Relaxed structures: CH4N2O

Hydrostatic pressure was applied to CH4N2O. The atoms and the lattice relaxed at each pressure.

CH4N2O (P21212), relaxed in rVV10 (our DFT code):
{"group": "P2_12_12", "cell": {"a": 4.122, "b": 6.898, "c": 4.718}, "sites": [["C", "2b", 0, 0.5, 0.847], ["H", "4c", 0.1688, 0.632, 0.4829], ["H", "4c", 0.2387, 0.2534, 0.2015], ["N", "4c", 0.1348, 0.6469, 0.6962], ["O", "2b", 0, 0.5, 0.1168]]}

CH4N2O (P21212), at 0.5 GPa, relaxed in rVV10 (our DFT code):
{"group": "P2_12_12", "cell": {"a": 3.811, "b": 7.122, "c": 4.709}, "sites": [["C", "2b", 0, 0.5, 0.8543], ["H", "4c", 0.1691, 0.6317, 0.4891], ["H", "4c", 0.241, 0.2529, 0.1964], ["N", "4c", 0.1304, 0.6462, 0.7027], ["O", "2b", 0, 0.5, 0.1244]]}

CH4N2O (P21212), at 0.5 GPa, relaxed in r2SCAN+D3(BJ) (VASP):
{"group": "P2_12_12", "cell": {"a": 3.61, "b": 7.243, "c": 4.663}, "sites": [["C", "2b", 0, 0.5, 0.8615], ["H", "4c", 0.1616, 0.6311, 0.4947], ["H", "4c", 0.2475, 0.2518, 0.1913], ["N", "4c", 0.1247, 0.6451, 0.709], ["O", "2b", 0, 0.5, 0.1324]]}

CH4N2O (P21212), at 0.5 GPa, relaxed in HSE06+D3(BJ) (VASP):
{"group": "P2_12_12", "cell": {"a": 3.99, "b": 6.912, "c": 4.681}, "sites": [["C", "2b", 0, 0.5, 0.8498], ["H", "4c", 0.1634, 0.6318, 0.486], ["H", "4c", 0.2448, 0.2545, 0.2], ["N", "4c", 0.1344, 0.6455, 0.6994], ["O", "2b", 0, 0.5, 0.1189]]}

CH4N2O (P21212), at 1 GPa, relaxed in rVV10 (our DFT code):
{"group": "P2_12_12", "cell": {"a": 3.678, "b": 7.188, "c": 4.696}, "sites": [["C", "2b", 0, 0.5, 0.8571], ["H", "4c", 0.1699, 0.6316, 0.4909], ["H", "4c", 0.2408, 0.2531, 0.1945], ["N", "4c", 0.1292, 0.6461, 0.705], ["O", "2b", 0, 0.5, 0.1279]]}

CH4N2O (P21212), at 1 GPa, relaxed in r2SCAN+D3(BJ) (VASP):
{"group": "P2_12_12", "cell": {"a": 3.524, "b": 7.258, "c": 4.649}, "sites": [["C", "2b", 0, 0.5, 0.8629], ["H", "4c", 0.163, 0.6312, 0.495], ["H", "4c", 0.2471, 0.2527, 0.1904], ["N", "4c", 0.1253, 0.6451, 0.7101], ["O", "2b", 0, 0.5, 0.1347]]}

CH4N2O (P21212), at 1 GPa, relaxed in HSE06+D3(BJ) (our DFT code):
{"group": "P2_12_12", "cell": {"a": 3.852, "b": 7.019, "c": 4.675}, "sites": [["C", "2b", 0, 0.5, 0.8541], ["H", "4c", 0.1629, 0.6318, 0.4898], ["H", "4c", 0.2467, 0.2536, 0.1967], ["N", "4c", 0.1293, 0.6458, 0.703], ["O", "2b", 0, 0.5, 0.1217]]}

CH4N2O (P21212), at 1 GPa, relaxed in LDA (CP2K):
{"group": "P2_12_12", "cell": {"a": 3.68, "b": 6.815, "c": 4.57}, "sites": [["C", "2b", 0, 0.5, 0.8552], ["H", "4c", 0.1689, 0.6343, 0.4793], ["H", "4c", 0.2361, 0.2672, 0.1971], ["N", "4c", 0.1354, 0.6504, 0.7021], ["O", "2b", 0, 0.5, 0.1336]]}

CH4N2O (P21212), at 2 GPa, relaxed in rVV10 (our DFT code):
{"group": "P2_12_12", "cell": {"a": 3.532, "b": 7.223, "c": 4.672}, "sites": [["C", "2b", 0, 0.5, 0.86], ["H", "4c", 0.1722, 0.6315, 0.4922], ["H", "4c", 0.2379, 0.2539, 0.1929], ["N", "4c", 0.1288, 0.6463, 0.7071], ["O", "2b", 0, 0.5, 0.1321]]}

CH4N2O (P21212), at 2 GPa, relaxed in LDA (VASP):
{"group": "P2_12_12", "cell": {"a": 3.425, "b": 6.967, "c": 4.543}, "sites": [["C", "2b", 0, 0.5, 0.8597], ["H", "4c", 0.169, 0.6332, 0.4818], ["H", "4c", 0.2369, 0.2666, 0.1945], ["N", "4c", 0.1381, 0.6483, 0.7063], ["O", "2b", 0, 0.5, 0.1402]]}

CH4N2O (P21212), at 2 GPa, relaxed in r2SCAN+D3(BJ) (VASP):
{"group": "P2_12_12", "cell": {"a": 3.419, "b": 7.249, "c": 4.625}, "sites": [["C", "2b", 0, 0.5, 0.8646], ["H", "4c", 0.1651, 0.6314, 0.4951], ["H", "4c", 0.2453, 0.2545, 0.1898], ["N", "4c", 0.1268, 0.6455, 0.7112], ["O", "2b", 0, 0.5, 0.1379]]}

CH4N2O (P21212), at 2 GPa, relaxed in HSE06+D3(BJ) (our DFT code):
{"group": "P2_12_12", "cell": {"a": 3.605, "b": 7.13, "c": 4.648}, "sites": [["C", "2b", 0, 0.5, 0.8593], ["H", "4c", 0.1643, 0.6316, 0.493], ["H", "4c", 0.2468, 0.2544, 0.1934], ["N", "4c", 0.1274, 0.6458, 0.7072], ["O", "2b", 0, 0.5, 0.1284]]}
